Monoclinic Cu3AsO2Se2 from first principles

Cu3AsO2Se2 was derived from Cu3AsS2Se2 (C2) by replacing S by O.

We optimised the atoms and lattice with plane-wave r2SCAN in our DFT code, keeping the symmetry. We then ran the hybrid HSE06 (VASP) on the result. For comparison we relaxed it with PBEsol (our DFT code).

Computing times, on virtual CPUs of a shared AMD EPYC server
Method | k-points | One run
r2SCAN (our DFT code) | 8×8×8 | 3.5 min on 1 CPU
PBEsol (our DFT code) | 8×8×8 | 2.1 min on 1 CPU
r2SCAN+D3(BJ)-ATM (our DFT code) | 8×8×8 | 2.1 min on 1 CPU
HSE06 (VASP) | 8×8×8 | not given
One run is the wall time to compute the 8-atom cell from scratch, at fixed geometry with those k-points, plus any analysis of its bands, orbitals and charges, which differs between methods. HSE06 (VASP) takes its exact exchange from every second k-point along each axis.

The cell's proportions changed by 54% as it relaxed. A machine-learned potential finds that this structure, once disturbed, distorts and gains at least 8 meV per atom. HSE06 tends to make a metal's bands too wide and its moments too large, so a GGA is often nearer to measurement. The density of states is a broadened average over interpolated bands, and can be 20% or more from the value at the Fermi level itself.

The crystal is monoclinic (C2). Its primitive cell in fractional coordinates:
a, b, c = 6.901, 6.901, 3.919 Å; α, β, γ = 107.43°, 107.43°, 46.67°
O 0.8063 0.3536 0.3574
O 0.6464 0.1937 0.6426
Cu 0.9894 0.0106 0
Cu 0.8579 0.5972 0.326
Cu 0.4028 0.1421 0.674
As 0.5184 0.4816 0.5
Se 0.3904 0.9354 0.0461
Se 0.0646 0.6096 0.9539

Formation energy (eV/atom): r2SCAN gives −0.436, PBEsol gives −0.377
Volume per atom (Å³): r2SCAN gives 16.04, PBEsol gives 15.41
Density of states at E_F (states/eV per atom): r2SCAN gives 0.60, HSE06 gives 0.42, PBEsol gives 0.57
Highest phonon at Γ (cm⁻¹): r2SCAN gives 711, PBEsol gives 680

It has no band gap in r2SCAN, and the states at the Fermi level are mainly Se p and Cu d. It has none in HSE06 either. The hybrid HSE03 in our DFT code has no result, as its relaxation didn't settle in 14 steps. The hybrid HSE06 in our DFT code has no result, as its relaxation didn't settle in 14 steps.

At 0 K, r2SCAN finds no imaginary vibration at the zone centre, though PBEsol finds it unstable against strain.